Crystal record: Na3LiO4 (Cm)

This crystal was built from LiO (C2/m) by replacing 75% of the Li by Na in an ordered pattern.

Method
Structure relaxed by r2SCAN in the program VASP. Relaxed separately: the hybrid HSE06 (VASP) and PBEsol (VASP).

Computing times, on virtual CPUs of a shared Intel Xeon server
Method | k-points | One run
r2SCAN (VASP) | 7×7×5 | 3.3 min on 1 CPU
PBEsol (VASP) | 7×7×5 | 77 s on 1 CPU
TASK (VASP) | 7×7×5 | 4.4 min on 1 CPU
HSE06 (VASP) | 5×5×3 | 7.2 min on 8 CPUs
r2SCANh (VASP) | 4×4×3 | 1.8 min on 6 CPUs
RPA@r2SCAN (VASP) | n/a | 33 min on 16 CPUs
One run is the wall time to compute the 8-atom cell from scratch, at fixed geometry with those k-points, plus any analysis of its bands, orbitals and charges, which differs between methods. Semilocal runs correct the energies, forces and stresses of HSE06 (VASP) for a coarse k-mesh, and a single run's time leaves them out. The RPA's time for a cell covers about twenty starts of its program, on the primitive cell and several k-meshes, which count as one run.

The HSE06 k-mesh is coarse, which can put its gap about 0.05 eV off.

Structure
data_Na3LiO4
_symmetry_space_group_name_H-M 'Cm'
_symmetry_Int_Tables_number 8
_cell_length_a 8.642
_cell_length_b 3.984
_cell_length_c 6.224
_cell_angle_alpha 90
_cell_angle_beta 109.37
_cell_angle_gamma 90
loop_
_atom_site_label
_atom_site_fract_x
_atom_site_fract_y
_atom_site_fract_z
Na1 0.8755 0 0.1123
Na2 0.3836 0 0.6025
Li1 0.6545 0 0.4213
Na3 0.1204 0 0.8878
O1 0.6606 0 0.7353
O2 0.1549 0 0.2833
O3 0.8339 0 0.727
O4 0.3166 0 0.2304

Stability
At 0 K, PBEsol finds it unstable against strain. The RPA's numerical error is about 5 meV per atom in a crystal with a clear gap and 15 in one without, or at times three times that, so it doesn't resolve smaller differences. In RPA@r2SCAN (VASP), at the r2SCAN geometry, this crystal's formation energy from the elements is −1.304 eV/atom.

Properties
Property | Method and value
Band gap (eV) | r2SCAN gives 2.72, HSE06 gives 4.07, PBEsol gives 2.08
Formation energy (eV/atom) | r2SCAN gives −1.260, HSE06 gives −1.129, PBEsol gives −1.141
Volume per atom (Å³) | r2SCAN gives 12.63, HSE06 gives 12.95, PBEsol gives 12.90
Mean static permittivity | PBEsol gives 6.1
Harmonic-mean electron mass (m_e) | r2SCAN gives 0.979, PBEsol gives 0.931

In r2SCAN the gap is nearly direct in this ordered cell; the valence edge is mainly O p. TASK in the program VASP disagrees on the harmonic-mean electron mass, giving 1.341 m_e. The machine-learned potential SevenNet-0+D3(BJ) has no result, as it relaxes the crystal to another structure.